Relaxed structures: Pb2Sn2HgS5

In Pb2Sn2HgS5, every S atom was replaced by Se or Te. Each began in the structure of Pb2Sn2HgS5, and the atoms and the lattice relaxed within its symmetry.

Pb2Sn2HgS5 (Cm), relaxed in BEEF-vdW (VASP):
{"group": "Cm", "cell": {"a": 7.475, "b": 4.272, "c": 17.077, "beta": 91.74}, "sites": [["Hg", "2a", 0.3341, 0.5, 0.4082], ["Pb", "2a", 0.0118, 0, 0.0018], ["Pb", "2a", 0.3967, 0, 0.2071], ["S", "2a", 0.0514, 0, 0.306], ["S", "2a", 0.116, 0.5, 0.5107], ["S", "2a", 0.1911, 0.5, 0.1038], ["S", "2a", 0.3409, 0, 0.8995], ["S", "2a", 0.4865, 0.5, 0.7037], ["Sn", "2a", 0.1251, 0.5, 0.8008], ["Sn", "2a", 0.2571, 0, 0.6029]]}

Pb2Sn2HgS5 (Cm), relaxed in r2SCANh (our DFT code):
{"group": "Cm", "cell": {"a": 7.373, "b": 4.198, "c": 16.74, "beta": 91.73}, "sites": [["Hg", "2a", 0.3354, 0.5, 0.4088], ["Pb", "2a", 0.0116, 0, 0.0016], ["Pb", "2a", 0.4004, 0, 0.2082], ["S", "2a", 0.0554, 0, 0.3086], ["S", "2a", 0.1144, 0.5, 0.5093], ["S", "2a", 0.1942, 0.5, 0.1048], ["S", "2a", 0.342, 0, 0.899], ["S", "2a", 0.4842, 0.5, 0.7027], ["Sn", "2a", 0.1205, 0.5, 0.7996], ["Sn", "2a", 0.2526, 0, 0.6019]]}

Pb2Sn2HgS5 (Cm), relaxed in rev-vdW-DF2 (CP2K):
{"group": "Cm", "cell": {"a": 7.357, "b": 4.248, "c": 16.965, "beta": 93.28}, "sites": [["Hg", "2a", 0.1694, 0, 0.592], ["Pb", "2a", 0.0947, 0.5, 0.7893], ["Pb", "2a", 0.4818, 0.5, 0.9976], ["S", "2a", 0.0268, 0, 0.2988], ["S", "2a", 0.1636, 0.5, 0.1015], ["S", "2a", 0.3016, 0, 0.8938], ["S", "2a", 0.4019, 0, 0.4939], ["S", "2a", 0.4327, 0.5, 0.6879], ["Sn", "2a", 0.2496, 0.5, 0.4], ["Sn", "2a", 0.3671, 0, 0.2008]]}

Pb2Sn2HgSe5 (Cm), relaxed in r2SCAN (our DFT code):
{"group": "Cm", "cell": {"a": 7.586, "b": 4.334, "c": 17.377, "beta": 92.44}, "sites": [["Hg", "2a", 0.3302, 0.5, 0.4078], ["Pb", "2a", 0.0168, 0, 0.0017], ["Pb", "2a", 0.4058, 0, 0.2087], ["Se", "2a", 0.0652, 0, 0.3096], ["Se", "2a", 0.1008, 0.5, 0.5091], ["Se", "2a", 0.1982, 0.5, 0.1048], ["Se", "2a", 0.3388, 0, 0.8987], ["Se", "2a", 0.4765, 0.5, 0.7029], ["Sn", "2a", 0.1283, 0.5, 0.7996], ["Sn", "2a", 0.2502, 0, 0.6014]]}

Pb2Sn2HgSe5 (Cm), relaxed in PBEsol (our DFT code):
{"group": "Cm", "cell": {"a": 7.39, "b": 4.272, "c": 17.163, "beta": 93.9}, "sites": [["Hg", "2a", 0.1758, 0, 0.5933], ["Pb", "2a", 0.088, 0.5, 0.7892], ["Pb", "2a", 0.4772, 0.5, 0.998], ["Se", "2a", 0.0363, 0, 0.2985], ["Se", "2a", 0.1646, 0.5, 0.1021], ["Se", "2a", 0.294, 0, 0.8936], ["Se", "2a", 0.4175, 0, 0.4933], ["Se", "2a", 0.4192, 0.5, 0.6859], ["Sn", "2a", 0.253, 0.5, 0.4002], ["Sn", "2a", 0.3635, 0, 0.2016]]}

Pb2Sn2HgSe5 (Cm), relaxed in BEEF-vdW (VASP):
{"group": "Cm", "cell": {"a": 7.745, "b": 4.413, "c": 17.723, "beta": 92.29}, "sites": [["Hg", "2a", 0.328, 0.5, 0.4067], ["Pb", "2a", 0.0169, 0, 0.0017], ["Pb", "2a", 0.4051, 0, 0.2073], ["Se", "2a", 0.0618, 0, 0.3075], ["Se", "2a", 0.1029, 0.5, 0.5103], ["Se", "2a", 0.1969, 0.5, 0.1043], ["Se", "2a", 0.34, 0, 0.8999], ["Se", "2a", 0.4799, 0.5, 0.7041], ["Sn", "2a", 0.128, 0.5, 0.8006], ["Sn", "2a", 0.2513, 0, 0.602]]}

Pb2Sn2HgSe5 (Cm), relaxed in r2SCANh (our DFT code):
{"group": "Cm", "cell": {"a": 7.606, "b": 4.33, "c": 17.347, "beta": 92.22}, "sites": [["Hg", "2a", 0.3303, 0.5, 0.4075], ["Pb", "2a", 0.0157, 0, 0.0016], ["Pb", "2a", 0.4061, 0, 0.2083], ["Se", "2a", 0.0633, 0, 0.3095], ["Se", "2a", 0.1039, 0.5, 0.509], ["Se", "2a", 0.1981, 0.5, 0.1051], ["Se", "2a", 0.3402, 0, 0.8993], ["Se", "2a", 0.4785, 0.5, 0.7031], ["Sn", "2a", 0.1251, 0.5, 0.7996], ["Sn", "2a", 0.2496, 0, 0.6014]]}

Pb2Sn2HgSe5 (Cm), relaxed in HSE06 (VASP):
{"group": "Cm", "cell": {"a": 7.59, "b": 4.336, "c": 17.388, "beta": 92.27}, "sites": [["Hg", "2a", 0.3287, 0.5, 0.4073], ["Pb", "2a", 0.0162, 0, 0.0013], ["Pb", "2a", 0.403, 0, 0.2075], ["Se", "2a", 0.0609, 0, 0.3084], ["Se", "2a", 0.1049, 0.5, 0.5102], ["Se", "2a", 0.196, 0.5, 0.1045], ["Se", "2a", 0.3387, 0, 0.899], ["Se", "2a", 0.4784, 0.5, 0.7036], ["Sn", "2a", 0.1301, 0.5, 0.8001], ["Sn", "2a", 0.2539, 0, 0.6026]]}

Pb2Sn2HgSe5 (Cm), relaxed in rev-vdW-DF2 (CP2K):
{"group": "Cm", "cell": {"a": 7.603, "b": 4.378, "c": 17.583, "beta": 93.91}, "sites": [["Hg", "2a", 0.3247, 0.5, 0.4061], ["Pb", "2a", 0.0227, 0, 0.0024], ["Pb", "2a", 0.4144, 0, 0.2107], ["Se", "2a", 0.0796, 0, 0.314], ["Se", "2a", 0.0842, 0.5, 0.5056], ["Se", "2a", 0.2062, 0.5, 0.107], ["Se", "2a", 0.3371, 0, 0.8993], ["Se", "2a", 0.4664, 0.5, 0.7018], ["Sn", "2a", 0.1326, 0.5, 0.7987], ["Sn", "2a", 0.2428, 0, 0.5989]]}

Pb2Sn2HgTe5 (Cm), relaxed in r2SCAN (our DFT code):
{"group": "Cm", "cell": {"a": 8.017, "b": 4.576, "c": 18.414, "beta": 92.67}, "sites": [["Hg", "2a", 0.3286, 0.5, 0.4076], ["Pb", "2a", 0.0191, 0, 0.0018], ["Pb", "2a", 0.4093, 0, 0.2087], ["Sn", "2a", 0.1315, 0.5, 0.7994], ["Sn", "2a", 0.2491, 0, 0.602], ["Te", "2a", 0.0707, 0, 0.3092], ["Te", "2a", 0.0939, 0.5, 0.5098], ["Te", "2a", 0.2005, 0.5, 0.104], ["Te", "2a", 0.3372, 0, 0.8983], ["Te", "2a", 0.471, 0.5, 0.7035]]}

Pb2Sn2HgTe5 (Cm), relaxed in PBEsol (our DFT code):
{"group": "Cm", "cell": {"a": 7.798, "b": 4.498, "c": 18.124, "beta": 94.34}, "sites": [["Hg", "2a", 0.324, 0.5, 0.4066], ["Pb", "2a", 0.0251, 0, 0.0026], ["Pb", "2a", 0.4182, 0, 0.2115], ["Sn", "2a", 0.1344, 0.5, 0.7979], ["Sn", "2a", 0.2417, 0, 0.5995], ["Te", "2a", 0.0722, 0.5, 0.5064], ["Te", "2a", 0.0911, 0, 0.3143], ["Te", "2a", 0.2113, 0.5, 0.106], ["Te", "2a", 0.3352, 0, 0.8977], ["Te", "2a", 0.4575, 0.5, 0.7018]]}

Pb2Sn2HgTe5 (Cm), relaxed in BEEF-vdW (VASP):
{"group": "Cm", "cell": {"a": 8.202, "b": 4.653, "c": 18.759, "beta": 92.46}, "sites": [["Hg", "2a", 0.3247, 0.5, 0.4058], ["Pb", "2a", 0.0196, 0, 0.0016], ["Pb", "2a", 0.4095, 0, 0.2071], ["Sn", "2a", 0.1303, 0.5, 0.8003], ["Sn", "2a", 0.2487, 0, 0.6022], ["Te", "2a", 0.0679, 0, 0.3076], ["Te", "2a", 0.0958, 0.5, 0.511], ["Te", "2a", 0.2003, 0.5, 0.1039], ["Te", "2a", 0.3393, 0, 0.9], ["Te", "2a", 0.4748, 0.5, 0.7049]]}

Pb2Sn2HgTe5 (Cm), relaxed in r2SCANh (our DFT code):
{"group": "Cm", "cell": {"a": 8.041, "b": 4.57, "c": 18.383, "beta": 92.42}, "sites": [["Hg", "2a", 0.3254, 0.5, 0.4062], ["Pb", "2a", 0.0187, 0, 0.0012], ["Pb", "2a", 0.4095, 0, 0.2076], ["Sn", "2a", 0.1292, 0.5, 0.7996], ["Sn", "2a", 0.249, 0, 0.6021], ["Te", "2a", 0.068, 0, 0.3094], ["Te", "2a", 0.0976, 0.5, 0.5102], ["Te", "2a", 0.2008, 0.5, 0.1047], ["Te", "2a", 0.3388, 0, 0.8993], ["Te", "2a", 0.4737, 0.5, 0.704]]}

Pb2Sn2HgTe5 (Cm), relaxed in rev-vdW-DF2 (CP2K):
{"group": "Cm", "cell": {"a": 8.033, "b": 4.602, "c": 18.767, "beta": 93.85}, "sites": [["Hg", "2a", 0.2949, 0.5, 0.3952], ["Pb", "2a", 0.0271, 0, 0], ["Pb", "2a", 0.4152, 0, 0.2068], ["Sn", "2a", 0.1338, 0.5, 0.7966], ["Sn", "2a", 0.2402, 0, 0.5976], ["Te", "2a", 0.0796, 0.5, 0.5096], ["Te", "2a", 0.0859, 0, 0.3178], ["Te", "2a", 0.2187, 0.5, 0.1104], ["Te", "2a", 0.3468, 0, 0.9037], ["Te", "2a", 0.4685, 0.5, 0.7066]]}

Pb2Sn2HgSe5 (Cm), held on the lattice of Pb2Sn2HgS5, relaxed in r2SCAN (our DFT code):
{"group": "Cm", "cell": {"a": 7.349, "b": 4.201, "c": 16.767, "beta": 91.95}, "sites": [["Hg", "2a", 0.3301, 0.5, 0.4086], ["Pb", "2a", 0.0212, 0, 0.0019], ["Pb", "2a", 0.4108, 0, 0.211], ["Se", "2a", 0.0823, 0.5, 0.5085], ["Se", "2a", 0.0831, 0, 0.3116], ["Se", "2a", 0.2055, 0.5, 0.1051], ["Se", "2a", 0.334, 0, 0.8969], ["Se", "2a", 0.4624, 0.5, 0.7018], ["Sn", "2a", 0.1348, 0.5, 0.7984], ["Sn", "2a", 0.2466, 0, 0.6006]]}

Pb2Sn2HgSe5 (Cm), held on the lattice of Pb2Sn2HgS5, relaxed in PBEsol (our DFT code):
{"group": "Cm", "cell": {"a": 7.159, "b": 4.143, "c": 16.569, "beta": 93.16}, "sites": [["Hg", "2a", 0.1704, 0, 0.5912], ["Pb", "2a", 0.0827, 0.5, 0.7874], ["Pb", "2a", 0.476, 0.5, 0.9978], ["Se", "2a", 0.0476, 0, 0.2998], ["Se", "2a", 0.1683, 0.5, 0.1037], ["Se", "2a", 0.2875, 0, 0.8937], ["Se", "2a", 0.4026, 0.5, 0.6848], ["Se", "2a", 0.4322, 0, 0.494], ["Sn", "2a", 0.2571, 0.5, 0.4005], ["Sn", "2a", 0.3648, 0, 0.2026]]}

Pb2Sn2HgSe5 (Cm), held on the lattice of Pb2Sn2HgS5, relaxed in BEEF-vdW (VASP):
{"group": "Cm", "cell": {"a": 7.475, "b": 4.272, "c": 17.078, "beta": 91.73}, "sites": [["Hg", "2a", 0.3286, 0.5, 0.4078], ["Pb", "2a", 0.0214, 0, 0.0019], ["Pb", "2a", 0.4102, 0, 0.2099], ["Se", "2a", 0.0811, 0, 0.3098], ["Se", "2a", 0.083, 0.5, 0.5094], ["Se", "2a", 0.2047, 0.5, 0.1046], ["Se", "2a", 0.3348, 0, 0.8979], ["Se", "2a", 0.464, 0.5, 0.7028], ["Sn", "2a", 0.1359, 0.5, 0.7992], ["Sn", "2a", 0.247, 0, 0.601]]}

Pb2Sn2HgSe5 (Cm), held on the lattice of Pb2Sn2HgS5, relaxed in r2SCANh (our DFT code):
{"group": "Cm", "cell": {"a": 7.37, "b": 4.198, "c": 16.739, "beta": 91.74}, "sites": [["Hg", "2a", 0.3304, 0.5, 0.4083], ["Pb", "2a", 0.0205, 0, 0.0017], ["Pb", "2a", 0.4105, 0, 0.2106], ["Se", "2a", 0.0812, 0, 0.3115], ["Se", "2a", 0.0852, 0.5, 0.5084], ["Se", "2a", 0.2051, 0.5, 0.1052], ["Se", "2a", 0.3349, 0, 0.8974], ["Se", "2a", 0.4642, 0.5, 0.702], ["Sn", "2a", 0.133, 0.5, 0.7986], ["Sn", "2a", 0.2458, 0, 0.6006]]}

Pb2Sn2HgSe5 (Cm), held on the lattice of Pb2Sn2HgS5, relaxed in HSE06 (VASP):
{"group": "Cm", "cell": {"a": 7.359, "b": 4.207, "c": 16.8, "beta": 91.68}, "sites": [["Hg", "2a", 0.329, 0.5, 0.4078], ["Pb", "2a", 0.0206, 0, 0.0016], ["Pb", "2a", 0.4096, 0, 0.2101], ["Se", "2a", 0.0804, 0, 0.3108], ["Se", "2a", 0.0855, 0.5, 0.5091], ["Se", "2a", 0.2045, 0.5, 0.105], ["Se", "2a", 0.3344, 0, 0.8976], ["Se", "2a", 0.4641, 0.5, 0.7024], ["Sn", "2a", 0.1349, 0.5, 0.7988], ["Sn", "2a", 0.2477, 0, 0.6012]]}

Pb2Sn2HgSe5 (Cm), held on the lattice of Pb2Sn2HgS5, relaxed in rev-vdW-DF2 (CP2K):
{"group": "Cm", "cell": {"a": 7.358, "b": 4.248, "c": 16.965, "beta": 93.28}, "sites": [["Hg", "2a", 0.3292, 0.5, 0.4081], ["Pb", "2a", 0.0246, 0, 0.0028], ["Pb", "2a", 0.4189, 0, 0.2128], ["Se", "2a", 0.0686, 0.5, 0.5047], ["Se", "2a", 0.0964, 0, 0.315], ["Se", "2a", 0.2126, 0.5, 0.1068], ["Se", "2a", 0.3329, 0, 0.8976], ["Se", "2a", 0.4539, 0.5, 0.7003], ["Sn", "2a", 0.134, 0.5, 0.7979], ["Sn", "2a", 0.2399, 0, 0.5985]]}
